Relaxed structures: TaSe2

Sheets with different numbers of (0001) layers were taken from layered TaSe2, stacked as in the bulk. Each sheet stands free in vacuum, and its atoms and in-plane lattice relaxed.

A sheet of TaSe2 (R3m), 1 layer, relaxed in PBE+D3(BJ) (VASP):
3
Lattice="3.4381 0 0 -1.719 2.9775 0 0 0 16.3641" pbc="T T F"
Se 1.719 0.992 6.499
Ta 0 0 8.181
Se 1.719 0.992 9.863

A sheet of TaSe2 (R3m), 2 layers, relaxed in PBE+D3(BJ) (VASP):
6
Lattice="3.4313 0 0 -1.7157 2.9716 0 0 0 22.6353" pbc="T T F"
Se 1.716 0.991 6.485
Ta 0 0 8.172
Se 1.716 0.991 9.849
Se 0 0 12.784
Ta 0 1.981 14.46
Se 0 0 16.15

A sheet of TaSe2 (R3m), 4 layers, relaxed in PBE+D3(BJ) (VASP):
12
Lattice="3.4278 0 0 -1.7139 2.9686 0 0 0 35.1779" pbc="T T F"
Se 1.714 0.99 6.472
Ta 0 0 8.161
Se 1.714 0.99 9.839
Se 0 0 12.767
Ta 0 1.979 14.447
Se 0 0 16.129
Se 0 1.979 19.049
Ta 1.714 0.99 20.726
Se 0 1.979 22.411
Se 1.714 0.99 25.336
Ta 0 0 27.012
Se 1.714 0.99 28.705
